Cubic MgPdAuZn from first principles

The starting structure is a calculated one from the Open Quantum Materials Database.

r2SCAN: meta-GGA DFT (our DFT code), gave the structure
HSE06: hybrid DFT (our DFT code), at the r2SCAN geometry
PBEsol: plane-wave DFT (our DFT code), relaxed for itself
PET-OMat-S: machine-learned potential, relaxed for itself

Computing times, on virtual CPUs of a shared Intel Xeon server
Method | k-points | One run
r2SCAN (our DFT code) | 11×11×11 | 54 s on 1 CPU
r2SCAN (VASP) | 11×11×11 | not given
PBEsol (our DFT code) | 11×11×11 | 41 s on 1 CPU
rMS-RPBEl (VASP) | 11×11×11 | not given
r2SCAN+SOC (our DFT code) | 11×11×11 | 93 s on 1 CPU
HSE06 (our DFT code) | 10×10×10 | 69 s on 6 CPUs
HSEsol (our DFT code) | 10×10×10 | 68 s on 6 CPUs
PET-OMat-S | n/a | under 1 s on 1 CPU
One run is the wall time to compute the 4-atom cell from scratch, at fixed geometry with those k-points, plus any analysis of its bands, orbitals and charges, which differs between methods.

The Fermi velocity is from interpolated bands, which at times puts it 10 to 20% too low. HSE06 tends to make a metal's bands too wide and its moments too large, so a GGA is often nearer to measurement. The density of states is a broadened average over interpolated bands, and can be 20% or more from the value at the Fermi level itself.

Property | r2SCAN | HSE06 | PBEsol | PET-OMat-S
Formation energy (eV/atom) | −0.544 | n/a | −0.530 | −0.541
Volume per atom (Å³) | 15.51 | n/a | 15.28 | 16.05
Bulk modulus (GPa) | n/a | n/a | 125 | 105
Density of states at E_F (states/eV per atom) | 0.30 | 0.27 | 0.31 | n/a
Shear modulus (GPa) | n/a | n/a | 23 | 19
Highest phonon at Γ (cm⁻¹) | n/a | n/a | 275 | 255
Mean Fermi velocity (10⁵ m/s) | 11.7 | 13.2 | 11.1 | n/a

It has no band gap in r2SCAN. It has none in HSE06 or HSEsol either.

At 0 K, PBEsol finds no imaginary vibration at the zone centre.

The crystal is cubic (F-43m). Its primitive cell in JSON:
{"lattice_angstrom": [[0.0, 3.1418, 3.1418], [3.1418, 0.0, 3.1418], [3.1418, 3.1418, 0.0]], "species": ["Mg", "Zn", "Pd", "Au"], "fractional": [[0.0, 0.0, 0.0], [0.5, 0.5, 0.5], [0.75, 0.75, 0.75], [0.25, 0.25, 0.25]]}